Relaxed structures: KCrO2

Films of KCrO2 with (11-20) faces were cut to different thicknesses. Each has the bulk's composition, and bare surfaces. The in-plane lattice was held at the bulk's, and all atoms relaxed.

KCrO2 (P63/mmc), spin-polarized, not the ground state, relaxed in HSE06:
{"group": "P6_3/mmc", "cell": {"a": 3.052, "c": 11.885}, "sites": [["Cr", "2a", 0, 0, 0], ["K", "2c", "1/3", "2/3", 0.25], ["O", "4f", "1/3", "2/3", 0.5846]]}

The (11-20) surface of KCrO2 (P63/mmc), 4.6 Å film, spin-polarized, not the ground state, relaxed in HSE06:
24
Lattice="11.8826 0 0 0 5.2867 0 0 0 16.0496" pbc="T T F"
K 8.912 0.412 5.864
K 2.971 4.875 5.864
O 0.943 1.056 6.521
O 4.998 1.056 6.521
O 6.884 4.231 6.521
O 10.94 4.231 6.521
Cr 0 2.643 6.722
Cr 5.941 2.643 6.722
Cr 0 0 8.025
Cr 5.941 0 8.025
O 6.983 1.686 8.025
O 10.841 1.686 8.025
K 2.971 1.874 8.025
K 8.912 3.413 8.025
O 1.041 3.601 8.025
O 4.9 3.601 8.025
Cr 0 2.643 9.328
Cr 5.941 2.643 9.328
O 0.943 1.056 9.529
O 4.998 1.056 9.529
O 6.884 4.231 9.529
O 10.94 4.231 9.529
K 8.912 0.412 10.185
K 2.971 4.875 10.185

The (11-20) surface of KCrO2 (P63/mmc), 4.6 Å film, spin-polarized, not the ground state, relaxed in PBEsol:
24
Lattice="11.6991 0 0 0 5.2821 0 0 0 16.0496" pbc="T T F"
K 8.774 0.487 5.903
K 2.925 4.795 5.903
O 0.905 1.048 6.589
O 4.944 1.048 6.589
O 6.755 4.234 6.589
O 10.794 4.234 6.589
Cr 0 2.641 6.74
Cr 5.85 2.641 6.74
Cr 0 0 8.025
Cr 5.85 0 8.025
O 6.947 1.656 8.025
O 10.601 1.656 8.025
K 2.925 1.853 8.025
K 8.774 3.429 8.025
O 1.098 3.626 8.025
O 4.752 3.626 8.025
Cr 0 2.641 9.309
Cr 5.85 2.641 9.309
O 0.905 1.048 9.46
O 4.944 1.048 9.46
O 6.755 4.234 9.46
O 10.794 4.234 9.46
K 8.774 0.487 10.147
K 2.925 4.795 10.147

The (11-20) surface of KCrO2 (P63/mmc), 4.6 Å film, spin-polarized, not the ground state, relaxed in r2SCAN:
24
Lattice="11.8661 0 0 0 5.2917 0 0 0 16.0496" pbc="T T F"
K 8.9 0.479 5.913
K 2.967 4.812 5.913
O 0.941 1.049 6.535
O 4.992 1.049 6.535
O 6.874 4.243 6.535
O 10.925 4.243 6.535
Cr 0 2.646 6.716
Cr 5.933 2.646 6.716
Cr 0 0 8.025
Cr 5.933 0 8.025
O 6.986 1.685 8.025
O 10.813 1.685 8.025
K 2.967 1.854 8.025
K 8.9 3.438 8.025
O 1.053 3.607 8.025
O 4.88 3.607 8.025
Cr 0 2.646 9.333
Cr 5.933 2.646 9.333
O 0.941 1.049 9.514
O 4.992 1.049 9.514
O 6.874 4.243 9.514
O 10.925 4.243 9.514
K 8.9 0.479 10.137
K 2.967 4.812 10.137

The (11-20) surface of KCrO2 (P63/mmc), 6.1 Å film, spin-polarized, not the ground state, relaxed in HSE06:
32
Lattice="11.8826 0 0 0 5.2867 0 0 0 17.5745" pbc="T T F"
K 8.912 0.424 5.795
K 2.971 4.863 5.795
O 0.967 1.039 6.538
O 4.975 1.039 6.538
O 6.908 4.247 6.538
O 10.916 4.247 6.538
Cr 0 2.643 6.815
Cr 5.941 2.643 6.815
Cr 0 0 7.888
Cr 5.941 0 7.888
O 6.979 1.689 8.024
O 10.845 1.689 8.024
K 2.971 1.86 7.999
K 8.912 3.427 7.999
O 1.037 3.598 8.024
O 4.904 3.598 8.024
K 8.912 0.784 9.576
O 1.037 0.955 9.55
O 4.904 0.955 9.55
O 6.979 4.332 9.55
O 10.845 4.332 9.55
K 2.971 4.503 9.576
Cr 0 2.643 9.686
Cr 5.941 2.643 9.686
Cr 0 0 10.759
Cr 5.941 0 10.759
O 6.908 1.604 11.036
O 10.916 1.604 11.036
O 0.967 3.683 11.036
O 4.975 3.683 11.036
K 2.971 2.22 11.78
K 8.912 3.067 11.78

The (11-20) surface of KCrO2 (P63/mmc), 6.1 Å film, spin-polarized, not the ground state, relaxed in PBEsol:
32
Lattice="11.6991 0 0 0 5.2821 0 0 0 17.5745" pbc="T T F"
K 8.774 0.455 5.793
K 2.925 4.827 5.793
O 0.932 1.029 6.569
O 4.918 1.029 6.569
O 6.781 4.253 6.569
O 10.768 4.253 6.569
Cr 0 2.641 6.811
Cr 5.85 2.641 6.811
Cr 0 0 7.91
Cr 5.85 0 7.91
O 6.885 1.676 8.016
O 10.664 1.676 8.016
K 2.925 1.852 7.992
K 8.774 3.43 7.992
O 1.035 3.606 8.016
O 4.814 3.606 8.016
K 8.774 0.789 9.582
O 1.035 0.965 9.559
O 4.814 0.965 9.559
O 6.885 4.317 9.559
O 10.664 4.317 9.559
K 2.925 4.493 9.582
Cr 0 2.641 9.664
Cr 5.85 2.641 9.664
Cr 0 0 10.763
Cr 5.85 0 10.763
O 6.781 1.612 11.005
O 10.768 1.612 11.005
O 0.932 3.67 11.005
O 4.918 3.67 11.005
K 2.925 2.186 11.782
K 8.774 3.096 11.782

The (11-20) surface of KCrO2 (P63/mmc), 6.1 Å film, spin-polarized, not the ground state, relaxed in r2SCAN:
32
Lattice="11.8661 0 0 0 5.2917 0 0 0 17.5745" pbc="T T F"
K 8.9 0.489 5.845
K 2.967 4.802 5.845
O 0.972 1.033 6.551
O 4.961 1.033 6.551
O 6.905 4.259 6.551
O 10.894 4.259 6.551
Cr 0 2.646 6.801
Cr 5.933 2.646 6.801
Cr 0 0 7.895
Cr 5.933 0 7.895
O 6.977 1.692 8.013
O 10.822 1.692 8.013
K 2.967 1.847 8.004
K 8.9 3.445 8.004
O 1.044 3.6 8.013
O 4.889 3.6 8.013
K 8.9 0.799 9.57
O 1.044 0.954 9.561
O 4.889 0.954 9.561
O 6.977 4.338 9.561
O 10.822 4.338 9.561
K 2.967 4.493 9.57
Cr 0 2.646 9.68
Cr 5.933 2.646 9.68
Cr 0 0 10.773
Cr 5.933 0 10.773
O 6.905 1.613 11.024
O 10.894 1.613 11.024
O 0.972 3.679 11.024
O 4.961 3.679 11.024
K 2.967 2.156 11.729
K 8.9 3.135 11.729

The (11-20) surface of KCrO2 (P63/mmc), 7.6 Å film, spin-polarized, not the ground state, relaxed in HSE06:
40
Lattice="11.8826 0 0 0 5.2867 0 0 0 19.0993" pbc="T T F"
K 8.912 0.376 5.722
K 2.971 4.911 5.722
O 0.96 1.042 6.531
O 4.981 1.042 6.531
O 6.901 4.245 6.531
O 10.922 4.245 6.531
Cr 0 2.643 6.78
Cr 5.941 2.643 6.78
K 2.971 1.828 7.934
K 8.912 3.459 7.934
Cr 0 0 7.985
Cr 5.941 0 7.985
O 6.969 1.723 8.046
O 10.855 1.723 8.046
O 1.028 3.564 8.046
O 4.914 3.564 8.046
K 8.912 0.8 9.55
O 0.982 0.909 9.55
O 4.959 0.909 9.55
Cr 0 2.643 9.55
Cr 5.941 2.643 9.55
O 6.924 4.377 9.55
O 10.9 4.377 9.55
K 2.971 4.487 9.55
Cr 0 0 11.114
Cr 5.941 0 11.114
O 6.969 1.723 11.053
O 10.855 1.723 11.053
O 1.028 3.564 11.053
O 4.914 3.564 11.053
K 2.971 1.828 11.165
K 8.912 3.459 11.165
Cr 0 2.643 12.319
Cr 5.941 2.643 12.319
O 0.96 1.042 12.568
O 4.981 1.042 12.568
O 6.901 4.245 12.568
O 10.922 4.245 12.568
K 8.912 0.376 13.377
K 2.971 4.911 13.377

The (11-20) surface of KCrO2 (P63/mmc), 7.6 Å film, spin-polarized, not the ground state, relaxed in PBEsol:
40
Lattice="11.6991 0 0 0 5.2821 0 0 0 19.0993" pbc="T T F"
K 8.774 0.394 5.704
K 2.925 4.888 5.704
O 0.917 1.025 6.567
O 4.933 1.025 6.567
O 6.766 4.257 6.567
O 10.782 4.257 6.567
Cr 0 2.641 6.771
Cr 5.85 2.641 6.771
K 2.925 1.827 7.928
K 8.774 3.455 7.928
Cr 0 0 7.99
Cr 5.85 0 7.99
O 6.861 1.711 8.054
O 10.688 1.711 8.054
O 1.011 3.571 8.054
O 4.838 3.571 8.054
K 8.774 0.799 9.55
O 0.98 0.911 9.55
O 4.87 0.911 9.55
Cr 0 2.641 9.55
Cr 5.85 2.641 9.55
O 6.829 4.371 9.55
O 10.719 4.371 9.55
K 2.925 4.483 9.55
O 6.861 1.711 11.045
O 10.688 1.711 11.045
O 1.011 3.571 11.045
O 4.838 3.571 11.045
Cr 0 0 11.109
Cr 5.85 0 11.109
K 2.925 1.827 11.171
K 8.774 3.455 11.171
Cr 0 2.641 12.328
Cr 5.85 2.641 12.328
O 0.917 1.025 12.532
O 4.933 1.025 12.532
O 6.766 4.257 12.532
O 10.782 4.257 12.532
K 8.774 0.394 13.396
K 2.925 4.888 13.396

The (11-20) surface of KCrO2 (P63/mmc), 7.6 Å film, spin-polarized, not the ground state, relaxed in r2SCAN:
40
Lattice="11.8661 0 0 0 5.2917 0 0 0 19.0993" pbc="T T F"
K 8.9 0.448 5.78
K 2.967 4.843 5.78
O 0.961 1.033 6.541
O 4.972 1.033 6.541
O 6.894 4.258 6.541
O 10.905 4.258 6.541
Cr 0 2.646 6.767
Cr 5.933 2.646 6.767
K 2.967 1.817 7.94
K 8.9 3.475 7.94
Cr 0 0 7.983
Cr 5.933 0 7.983
O 6.965 1.725 8.042
O 10.834 1.725 8.042
O 1.032 3.567 8.042
O 4.901 3.567 8.042
K 8.9 0.808 9.55
O 0.99 0.911 9.55
O 4.943 0.911 9.55
Cr 0 2.646 9.55
Cr 5.933 2.646 9.55
O 6.923 4.38 9.55
O 10.876 4.38 9.55
K 2.967 4.483 9.55
Cr 0 0 11.116
Cr 5.933 0 11.116
O 6.965 1.725 11.058
O 10.834 1.725 11.058
O 1.032 3.567 11.058
O 4.901 3.567 11.058
K 2.967 1.817 11.159
K 8.9 3.475 11.159
Cr 0 2.646 12.332
Cr 5.933 2.646 12.332
O 0.961 1.033 12.558
O 4.972 1.033 12.558
O 6.894 4.258 12.558
O 10.905 4.258 12.558
K 8.9 0.448 13.319
K 2.967 4.843 13.319
